Relaxed structures: CdZn3Se4

Biaxial strain was applied to CdZn3Se4 in the (100) plane. Positive strain is tensile. Indices refer to the conventional cell of the ordered crystal (Pmm2). On the cubic axes of the simpler crystal in which Zn and Cd aren't told apart, (100) is of the type {110}. The atoms and the rest of the lattice relaxed, so that the only stress is the imposed one.

CdZn3Se4 (Pmm2), relaxed in PBE (VASP):
{"group": "Pmm2", "cell": {"a": 4.124, "b": 8.286, "c": 5.861}, "sites": [["Cd", "1b", 0, 0.5, 0.9987], ["Se", "1c", 0.5, 0, 0.2418], ["Se", "1d", 0.5, 0.5, 0.2838], ["Se", "2g", 0, 0.2361, 0.7389], ["Zn", "1a", 0, 0, 0.9989], ["Zn", "2h", 0.5, 0.241, 0.4995]]}

CdZn3Se4 (Pmm2), +1.2% biaxial strain in the (100) plane, relaxed in PBE (VASP):
{"group": "Pmm2", "cell": {"a": 4.087, "b": 8.386, "c": 5.931}, "sites": [["Cd", "1b", 0, 0.5, 0.9962], ["Se", "1c", 0.5, 0, 0.2437], ["Se", "1d", 0.5, 0.5, 0.2846], ["Se", "2g", 0, 0.2361, 0.7407], ["Zn", "1a", 0, 0, 0.9978], ["Zn", "2h", 0.5, 0.2415, 0.4982]]}

CdZn3Se4 (Pmm2), +2.4% biaxial strain in the (100) plane, relaxed in PBE (VASP):
{"group": "Pmm2", "cell": {"a": 4.054, "b": 8.485, "c": 6.002}, "sites": [["Cd", "1b", 0, 0.5, 0.9946], ["Se", "1c", 0.5, 0, 0.2451], ["Se", "1d", 0.5, 0.5, 0.2855], ["Se", "2g", 0, 0.2361, 0.7422], ["Zn", "1a", 0, 0, 0.9964], ["Zn", "2h", 0.5, 0.2417, 0.497]]}

CdZn3Se4 (Pmm2), +3.6% biaxial strain in the (100) plane, relaxed in PBE (VASP):
{"group": "Pmm2", "cell": {"a": 4.024, "b": 8.584, "c": 6.072}, "sites": [["Cd", "1b", 0, 0.5, 0.9935], ["Se", "1c", 0.5, 0, 0.2462], ["Se", "1d", 0.5, 0.5, 0.2863], ["Se", "2g", 0, 0.2362, 0.7434], ["Zn", "1a", 0, 0, 0.9951], ["Zn", "2h", 0.5, 0.2419, 0.4961]]}

CdZn3Se4 (Pmm2), +3.6% biaxial strain in the (100) plane, other dimensions held, relaxed in PBE (VASP):
{"group": "Pmm2", "cell": {"a": 4.124, "b": 8.584, "c": 6.072}, "sites": [["Cd", "1b", 0, 0.5, 0.9969], ["Se", "1c", 0.5, 0, 0.2442], ["Se", "1d", 0.5, 0.5, 0.2842], ["Se", "2g", 0, 0.2365, 0.7415], ["Zn", "1a", 0, 0, 0.9959], ["Zn", "2h", 0.5, 0.2416, 0.4979]]}
